Computed properties of Ba5Se4Te (Immm)

The starting structure is a calculated one from the Alexandria database (agm006090761).

The geometry is from HSE06 (our DFT code, 420 eV cutoff) under symmetry constraints. Single-point runs followed with r2SCAN+D3(BJ)-ATM (our DFT code). Values from r2SCAN (our DFT code) and the machine-learned potential PET-OMAD-S follow a separate relaxation.

Computing times, on virtual CPUs of a shared Intel Xeon server
Method | k-points | One run
HSE06 (our DFT code) | 6×6×6 | 1.9 min on 12 CPUs
HSE06 (VASP) | 3×3×3 | not given
r2SCAN (our DFT code) | 6×6×6 | 2.6 min on 2 CPUs
r2SCAN+D3(BJ)-ATM (our DFT code) | 6×6×6 | 3.7 min on 1 CPU
PET-OMAD-S | n/a | under 1 s on 1 CPU
One run is the wall time to compute the 10-atom cell from scratch, at fixed geometry with those k-points, plus any analysis of its bands, orbitals and charges, which differs between methods. Semilocal runs correct the energies, forces and stresses of HSE06 (VASP) for a coarse k-mesh, and a single run's time leaves them out.

Spin-orbit coupling is left out of the properties listed below, though the crystal holds Te.

Property | Method and value
Band gap (eV) | HSE06 gives 2.58, r2SCAN gives 2.19, r2SCAN+D3(BJ)-ATM gives 2.18
Formation energy (eV/atom) | HSE06 gives −2.233, r2SCAN gives −2.322, PET-OMAD-S gives −1.964
Volume per atom (Å³) | HSE06 gives 37.95, r2SCAN gives 38.17, PET-OMAD-S gives 36.61
Bulk modulus (GPa) | PET-OMAD-S gives 36
Harmonic-mean hole mass (m_e) | r2SCAN gives 0.56, r2SCAN+D3(BJ)-ATM gives 0.56
Shear modulus (GPa) | PET-OMAD-S gives 19

In HSE06 the gap is indirect; the valence edge is mainly Te p and Se p.

At 0 K, PBEsol in our DFT code finds no imaginary vibration at the zone centre.

data_Ba5Se4Te
_symmetry_space_group_name_H-M 'Immm'
_symmetry_Int_Tables_number 71
_cell_length_a 4.741
_cell_length_b 6.736
_cell_length_c 23.764
_cell_angle_alpha 90
_cell_angle_beta 90
_cell_angle_gamma 90
loop_
_atom_site_label
_atom_site_fract_x
_atom_site_fract_y
_atom_site_fract_z
Se1 0.5 0 0.1011
Se2 0 0.5 0.2027
Te1 0 0.5 0
Ba1 0 0 0
Ba2 0 0 0.1988
Ba3 0 0 0.3935